Computed properties of Ti2HfVGe2 (P-4m2)

Ti2HfVGe2 was derived from TiVGe (P4/nmm) by replacing 50% of the V by Zr in an ordered pattern, then replacing Zr by Hf.

Structure relaxed by r2SCAN in our DFT code. Relaxed separately: the hybrid HSE06 (our DFT code) and PBEsol (our DFT code).

Computing times, on virtual CPUs of a shared Intel Xeon server
Method | k-points | One run
r2SCAN (our DFT code) | 9×9×5 | 65 s on 1 CPU
PBEsol (our DFT code) | 9×9×5 | 57 s on 1 CPU
TPSS (VASP) | 9×9×5 | not given
HSE06 (our DFT code) | 7×7×4 | 2.1 min on 2 CPUs
RPA@r2SCAN (VASP) | n/a | not given
PBEsol+DMFT (w2dynamics) | 12×12×6 | not given
One run is the wall time to compute the 6-atom cell from scratch, at fixed geometry with those k-points, plus any analysis of its bands, orbitals and charges, which differs between methods. The RPA's time for a cell covers about twenty starts of its program, on the primitive cell and several k-meshes, which count as one run. DMFT's k-points and times are for primitive cells, which can have fewer atoms, and one run covers its bands and all the iterations of its loop.

HSE06 tends to make a metal's bands too wide and its moments too large, so a GGA is often nearer to measurement. The density of states is a broadened average over interpolated bands, and can be 20% or more from the value at the Fermi level itself.

Property | r2SCAN | HSE06 | PBEsol
Formation energy (eV/atom) | −0.526 | −0.531 | −0.532
Volume per atom (Å³) | 16.61 | 16.60 | 16.21
Bulk modulus (GPa) | n/a | n/a | 142
Density of states at E_F (states/eV per atom) | 0.79 | 0.54 | 0.83
Shear modulus (GPa) | n/a | n/a | 40
Highest phonon at Γ (cm⁻¹) | 317 | 325 | 315

It has no band gap in r2SCAN, and the states at the Fermi level are mainly Ti d and V d. It has none in HSE06 either. Dynamical mean-field theory (PBEsol+DMFT in w2dynamics; U = 3.7 eV and J = 0.57 eV on Ti d; U = 4.9 eV and J = 0.64 eV on V d) describes the paramagnet at 600 K. Such results depend on U and J. The paramagnet is a Fermi liquid. It has a mass enhancement of 1.3 and no large unscreened d moment.

At 0 K, r2SCAN finds no imaginary vibration at the zone centre, though the machine-learned potential PET-MAD-S 1.6 finds almost no stiffness against one strain. The RPA's numerical error is about 5 meV per atom in a crystal with a clear gap and 15 in one without, or at times three times that, so it doesn't resolve smaller differences. In RPA@r2SCAN (VASP), at the r2SCAN geometry, this crystal's formation energy from the elements is −0.503 eV/atom.

data_Ti2HfVGe2
_symmetry_space_group_name_H-M 'P-4m2'
_symmetry_Int_Tables_number 115
_cell_length_a 3.718
_cell_length_b 3.718
_cell_length_c 7.209
_cell_angle_alpha 90
_cell_angle_beta 90
_cell_angle_gamma 90
loop_
_atom_site_label
_atom_site_fract_x
_atom_site_fract_y
_atom_site_fract_z
Ti1 0 0.5 0.3593
Hf1 0 0 0
V1 0.5 0.5 0
Ge1 0.5 0 0.2771